Relaxed structures: Na2CuAs

One point defect at a time was put into Na2CuAs: Na vacancy; Cu vacancy. The perfect cell has 32 atoms. Its lattice was held, and the atoms relaxed.

Na2CuAs (Cmcm), relaxed in r2SCAN:
{"group": "Cmcm", "cell": {"a": 8.804, "b": 7.151, "c": 5.266}, "sites": [["As", "4c", 0, 0.2674, 0.25], ["Cu", "4a", 0, 0, 0], ["Na", "8g", 0.174, 0.3544, 0.75]]}

A neutral Na vacancy in Na2CuAs (Cmcm), 32-atom cell, relaxed in r2SCAN:
31
Lattice="0 7.1507 -5.2658 0 7.1507 5.2658 8.8039 0 -5.2658" pbc="T T T"
As 8.771 1.946 -6.589
As 8.771 9.096 -6.575
Na 7.197 4.703 -6.381
Na 5.955 8.016 -6.371
Cu 4.351 10.706 -5.244
Na 7.225 2.499 -3.949
Na 3.293 6.064 -3.949
As 4.359 8.804 -3.949
Na 1.513 9.724 -3.949
Na 7.238 9.792 -3.949
Na 5.953 13.262 -3.949
Cu 4.351 10.706 -2.654
Cu 4.387 3.536 -2.6
Cu 0.001 7.181 -2.624
Na 7.197 4.703 -1.517
Na 5.955 8.016 -1.528
As 4.364 12.602 -1.364
Na 2.847 1.021 -1.308
Na 1.503 4.649 -1.341
As 4.364 5.451 -1.269
Na 2.847 8.171 -1.325
Na 1.503 11.8 -1.292
Cu 0.001 0.031 -0.009
Cu 0.033 7.186 0.009
Cu 4.387 10.687 -0.033
As 0.06 5.279 1.316
Na 2.887 6.102 1.316
As 4.393 8.801 1.316
Na 1.529 9.711 1.316
As 0.045 12.438 1.316
Cu 0.033 7.186 2.624

A neutral Na vacancy in Na2CuAs (Cmcm), 32-atom cell, relaxed in PBEsol:
31
Lattice="0 7.0922 -5.2523 0 7.0922 5.2523 8.8104 0 -5.2523" pbc="T T T"
As 8.779 1.945 -6.569
As 4.366 5.412 -6.608
As 8.779 9.037 -6.562
Na 7.194 4.676 -6.363
Na 5.964 7.966 -6.369
Cu 4.357 10.614 -5.232
Na 7.227 2.473 -3.939
Na 3.26 6.001 -3.939
As 4.369 8.715 -3.939
Na 1.526 9.637 -3.939
Na 7.241 9.702 -3.939
Na 5.964 13.136 -3.939
Cu 4.391 3.502 -2.596
Cu 0.002 7.125 -2.618
Cu 4.357 10.614 -2.646
Na 7.194 4.676 -1.516
Na 5.964 7.966 -1.509
Na 2.842 1.018 -1.303
Na 1.509 4.619 -1.335
As 4.366 5.412 -1.271
Na 2.842 8.11 -1.323
Na 1.509 11.711 -1.291
Cu 0.002 0.033 -0.008
Cu 0.037 7.135 0.009
Cu 4.391 10.594 -0.03
As 0.054 5.233 1.313
Na 2.883 6.04 1.313
As 4.403 8.711 1.313
Na 1.543 9.624 1.313
As 0.046 12.327 1.313
Cu 0.037 7.135 2.618

A neutral Cu vacancy in Na2CuAs (Cmcm), 32-atom cell, spin-polarized, relaxed in r2SCAN:
{"group": "C2/m", "cell": {"a": 10.532, "b": 17.608, "c": 8.88, "beta": 126.37}, "sites": [["As", "4i", 0.0037, 0.5, 0.2644], ["As", "4i", 0.0056, 0, 0.2713], ["As", "8j", 0.2408, 0.2488, 0.2325], ["Cu", "2b", 0, 0.5, 0], ["Cu", "4f", 0.25, 0.25, 0.5], ["Cu", "4h", 0, 0.2514, 0.5], ["Cu", "4i", 0.2496, 0, 0.9874], ["Na", "8j", 0.0524, 0.3364, 0.8546], ["Na", "8j", 0.0534, 0.1618, 0.8531], ["Na", "8j", 0.1973, 0.0875, 0.642], ["Na", "8j", 0.201, 0.4138, 0.6482]]}

A neutral Cu vacancy in Na2CuAs (Cmcm), 32-atom cell, spin-polarized, relaxed in PBEsol:
{"group": "C2/m", "cell": {"a": 10.505, "b": 17.621, "c": 8.825, "beta": 126.52}, "sites": [["As", "4i", 0.0053, 0.5, 0.2665], ["As", "4i", 0.006, 0, 0.2718], ["As", "8j", 0.2401, 0.2489, 0.231], ["Cu", "2b", 0, 0.5, 0], ["Cu", "4f", 0.25, 0.25, 0.5], ["Cu", "4h", 0, 0.2513, 0.5], ["Cu", "4i", 0.2499, 0.5, 0.0112], ["Na", "8j", 0.0516, 0.3369, 0.8534], ["Na", "8j", 0.053, 0.1614, 0.8521], ["Na", "8j", 0.1976, 0.088, 0.6428], ["Na", "8j", 0.2017, 0.4134, 0.6496]]}
